Relaxed structures: BN

A uniaxial stress strained BN along [110]. Positive strain is tensile. The atoms and the rest of the lattice relaxed, so that the only stress is the imposed one.

BN (F-43m), -2.4% uniaxial strain along [110], relaxed in PBE:
{"group": "Imm2", "cell": {"a": 2.502, "b": 2.563, "c": 3.644}, "sites": [["B", "2a", 0, 0, 0.9997], ["N", "2b", 0, 0.5, 0.7503]]}

BN (F-43m), -1.2% uniaxial strain along [110], relaxed in PBE:
{"group": "Imm2", "cell": {"a": 2.532, "b": 2.563, "c": 3.634}, "sites": [["B", "2a", 0, 0, 0.0001], ["N", "2b", 0, 0.5, 0.2499]]}

BN (F-43m), +1.2% uniaxial strain along [110], relaxed in PBE:
{"group": "Imm2", "cell": {"a": 2.563, "b": 2.594, "c": 3.615}, "sites": [["B", "2a", 0, 0, 0.0001], ["N", "2b", 0, 0.5, 0.2499]]}

BN (F-43m), +2.4% uniaxial strain along [110], relaxed in PBE:
{"group": "Imm2", "cell": {"a": 2.563, "b": 2.625, "c": 3.606}, "sites": [["B", "2a", 0, 0, 0.0001], ["N", "2b", 0, 0.5, 0.2499]]}

BN (F-43m), +2.4% uniaxial strain along [110], other dimensions held, relaxed in PBE:
{"group": "Imm2", "cell": {"a": 2.563, "b": 2.625, "c": 3.625}, "sites": [["B", "2a", 0, 0, 0], ["N", "2b", 0, 0.5, 0.25]]}
